Relaxed structures: Li3LaAs2

In Li3LaAs2, every Li atom was replaced by Na, Cu, Ag or In. Each began in the structure of Li3LaAs2, and the atoms and the lattice relaxed within its symmetry.

Li3LaAs2 (P-3m1), relaxed in r2SCAN (VASP):
{"group": "P-3m1", "cell": {"a": 4.339, "c": 7.057}, "sites": [["As", "2d", "1/3", "2/3", 0.7612], ["La", "1b", 0, 0, 0.5], ["Li", "1a", 0, 0, 0], ["Li", "2d", "1/3", "2/3", 0.1391]]}

Li3LaAs2 (P-3m1), relaxed in LDA (Quantum ESPRESSO):
{"group": "P-3m1", "cell": {"a": 4.259, "c": 6.895}, "sites": [["As", "2d", "1/3", "2/3", 0.7612], ["La", "1b", 0, 0, 0.5], ["Li", "1a", 0, 0, 0], ["Li", "2d", "1/3", "2/3", 0.1401]]}

Li3LaAs2 (P-3m1), relaxed in r2SCAN+D3(BJ) (GPAW):
{"group": "P-3m1", "cell": {"a": 4.32, "c": 7.016}, "sites": [["As", "2d", "1/3", "2/3", 0.7611], ["La", "1b", 0, 0, 0.5], ["Li", "1a", 0, 0, 0], ["Li", "2d", "1/3", "2/3", 0.1389]]}

Li3LaAs2 (P-3m1), relaxed in r2SCAN-L (VASP):
{"group": "P-3m1", "cell": {"a": 4.328, "c": 7.065}, "sites": [["As", "2d", "1/3", "2/3", 0.7611], ["La", "1b", 0, 0, 0.5], ["Li", "1a", 0, 0, 0], ["Li", "2d", "1/3", "2/3", 0.1255]]}

Na3LaAs2 (P-3m1), relaxed in PBEsol (VASP):
{"group": "P-3m1", "cell": {"a": 4.709, "c": 7.364}, "sites": [["As", "2d", "1/3", "2/3", 0.7227], ["La", "1b", 0, 0, 0.5], ["Na", "1a", 0, 0, 0], ["Na", "2d", "1/3", "2/3", 0.1652]]}

Na3LaAs2 (P-3m1), relaxed in LDA (Quantum ESPRESSO):
{"group": "P-3m1", "cell": {"a": 4.648, "c": 7.252}, "sites": [["As", "2d", "1/3", "2/3", 0.7254], ["La", "1b", 0, 0, 0.5], ["Na", "1a", 0, 0, 0], ["Na", "2d", "1/3", "2/3", 0.1619]]}

Na3LaAs2 (P-3m1), relaxed in r2SCAN+D3(BJ) (GPAW):
{"group": "P-3m1", "cell": {"a": 4.694, "c": 7.37}, "sites": [["As", "2d", "1/3", "2/3", 0.7302], ["La", "1b", 0, 0, 0.5], ["Na", "1a", 0, 0, 0], ["Na", "2d", "1/3", "2/3", 0.1593]]}

Cu3LaAs2 (P-3m1), unstable to distortion according to a learned potential, relaxed in LDA (Quantum ESPRESSO):
{"group": "P-3m1", "cell": {"a": 4.077, "c": 6.81}, "sites": [["As", "2d", "1/3", "2/3", 0.7674], ["Cu", "1a", 0, 0, 0], ["Cu", "2d", "1/3", "2/3", 0.143], ["La", "1b", 0, 0, 0.5]]}

Cu3LaAs2 (P-3m1), unstable to distortion according to a learned potential, relaxed in r2SCAN+D3(BJ) (GPAW):
{"group": "P-3m1", "cell": {"a": 4.138, "c": 6.924}, "sites": [["As", "2d", "1/3", "2/3", 0.7662], ["Cu", "1a", 0, 0, 0], ["Cu", "2d", "1/3", "2/3", 0.1404], ["La", "1b", 0, 0, 0.5]]}

Ag3LaAs2 (P-3m1), relaxed in PBEsol (VASP):
{"group": "P-3m1", "cell": {"a": 4.435, "c": 7.07}, "sites": [["Ag", "1a", 0, 0, 0], ["Ag", "2d", "1/3", "2/3", 0.1624], ["As", "2d", "1/3", "2/3", 0.7355], ["La", "1b", 0, 0, 0.5]]}

Ag3LaAs2 (P-3m1), relaxed in LDA (Quantum ESPRESSO):
{"group": "P-3m1", "cell": {"a": 4.394, "c": 7.008}, "sites": [["Ag", "1a", 0, 0, 0], ["Ag", "2d", "1/3", "2/3", 0.1612], ["As", "2d", "1/3", "2/3", 0.7359], ["La", "1b", 0, 0, 0.5]]}

Ag3LaAs2 (P-3m1), relaxed in r2SCAN+D3(BJ) (GPAW):
{"group": "P-3m1", "cell": {"a": 4.458, "c": 7.187}, "sites": [["Ag", "1a", 0, 0, 0], ["Ag", "2d", "1/3", "2/3", 0.1613], ["As", "2d", "1/3", "2/3", 0.7339], ["La", "1b", 0, 0, 0.5]]}

In3LaAs2 (P-3m1), unstable to distortion according to a learned potential, relaxed in PBEsol (VASP):
{"group": "P-3m1", "cell": {"a": 5.06, "c": 6.499}, "sites": [["As", "2d", "1/3", "2/3", 0.7664], ["In", "1a", 0, 0, 0], ["In", "2d", "1/3", "2/3", 0.2112], ["La", "1b", 0, 0, 0.5]]}

In3LaAs2 (P-3m1), unstable to distortion according to a learned potential, relaxed in LDA (Quantum ESPRESSO):
{"group": "P-3m1", "cell": {"a": 5.009, "c": 6.435}, "sites": [["As", "2d", "1/3", "2/3", 0.7672], ["In", "1a", 0, 0, 0], ["In", "2d", "1/3", "2/3", 0.2117], ["La", "1b", 0, 0, 0.5]]}

In3LaAs2 (P-3m1), unstable to distortion according to a learned potential, relaxed in r2SCAN+D3(BJ) (GPAW):
{"group": "P-3m1", "cell": {"a": 5.081, "c": 6.536}, "sites": [["As", "2d", "1/3", "2/3", 0.7685], ["In", "1a", 0, 0, 0], ["In", "2d", "1/3", "2/3", 0.2057], ["La", "1b", 0, 0, 0.5]]}

In3LaAs2 (P-3m1), held on the lattice of Li3LaAs2, relaxed in r2SCAN (VASP):
{"group": "P-3m1", "cell": {"a": 4.34, "c": 7.057}, "sites": [["As", "2d", "1/3", "2/3", 0.6737], ["In", "1a", 0, 0, 0], ["In", "2d", "1/3", "2/3", 0.1773], ["La", "1b", 0, 0, 0.5]]}

In3LaAs2 (P-3m1), held on the lattice of Li3LaAs2, relaxed in PBEsol (VASP):
{"group": "P-3m1", "cell": {"a": 4.31, "c": 6.961}, "sites": [["As", "2d", "1/3", "2/3", 0.676], ["In", "1a", 0, 0, 0], ["In", "2d", "1/3", "2/3", 0.1798], ["La", "1b", 0, 0, 0.5]]}

In3LaAs2 (P-3m1), held on the lattice of Li3LaAs2, relaxed in LDA (Quantum ESPRESSO):
{"group": "P-3m1", "cell": {"a": 4.26, "c": 6.894}, "sites": [["As", "2d", "1/3", "2/3", 0.6777], ["In", "1a", 0, 0, 0], ["In", "2d", "1/3", "2/3", 0.1794], ["La", "1b", 0, 0, 0.5]]}

In3LaAs2 (P-3m1), held on the lattice of Li3LaAs2, relaxed in r2SCAN+D3(BJ) (GPAW):
{"group": "P-3m1", "cell": {"a": 4.32, "c": 7.016}, "sites": [["As", "2d", "1/3", "2/3", 0.6752], ["In", "1a", 0, 0, 0], ["In", "2d", "1/3", "2/3", 0.1774], ["La", "1b", 0, 0, 0.5]]}
